Relaxed structures: SbVSe4

A uniaxial stress strained a sheet of SbVSe4 in its plane, at right angles to a shortest lattice vector. Positive strain is tensile. The atoms and the rest of the lattice relaxed, so that the only stress is the imposed one.

A sheet of SbVSe4, spin-polarized, relaxed in PBEsol (VASP):
6
Lattice="0 3.5239 0 -6.6361 0 0 0 0 16.0741" pbc="T T F"
Se -1.906 0 6.495
Se -5.613 1.762 6.573
V 0 0 8.037
Sb -3.318 1.762 8.037
Se -1.024 1.762 9.501
Se -4.73 0 9.579

A sheet of SbVSe4, -1.6% uniaxial strain in its plane, at right angles to a shortest lattice vector, spin-polarized, relaxed in PBEsol (VASP):
6
Lattice="0 3.5693 0 -6.5211 0 0 0 0 16.0741" pbc="T T F"
Se -1.903 0 6.493
Se -5.53 1.785 6.573
V 0 0 8.037
Sb -3.261 1.785 8.037
Se -0.991 1.785 9.501
Se -4.618 0 9.581

A sheet of SbVSe4, -0.8% uniaxial strain in its plane, at right angles to a shortest lattice vector, spin-polarized, relaxed in PBEsol (VASP):
6
Lattice="0 3.5525 0 -6.5741 0 0 0 0 16.0741" pbc="T T F"
Se -1.907 0 6.495
Se -5.569 1.776 6.574
V 0 0 8.037
Sb -3.287 1.776 8.037
Se -1.005 1.776 9.5
Se -4.668 0 9.579

A sheet of SbVSe4, +0.8% uniaxial strain in its plane, at right angles to a shortest lattice vector, spin-polarized, relaxed in PBEsol (VASP):
6
Lattice="0 3.5062 0 -6.6802 0 0 0 0 16.0741" pbc="T T F"
Se -1.908 0 6.496
Se -5.644 1.753 6.572
V 0 0 8.037
Sb -3.34 1.753 8.037
Se -1.036 1.753 9.502
Se -4.772 0 9.578

A sheet of SbVSe4, +1.6% uniaxial strain in its plane, at right angles to a shortest lattice vector, spin-polarized, relaxed in PBEsol (VASP):
6
Lattice="0 3.4881 0 -6.7332 0 0 0 0 16.0741" pbc="T T F"
Se -1.91 0 6.497
Se -5.684 1.744 6.573
V 0 0 8.037
Sb -3.367 1.744 8.037
Se -1.049 1.744 9.502
Se -4.823 0 9.577

A sheet of SbVSe4, +1.6% uniaxial strain in its plane, at right angles to a shortest lattice vector, other dimensions held, spin-polarized, relaxed in PBEsol (VASP):
6
Lattice="0 3.5324 0 -6.7332 0 0 0 0 16.0741" pbc="T T F"
Se -1.922 0 6.509
Se -5.693 1.766 6.582
V 0 0 8.037
Sb -3.367 1.766 8.037
Se -1.04 1.766 9.492
Se -4.812 0 9.565
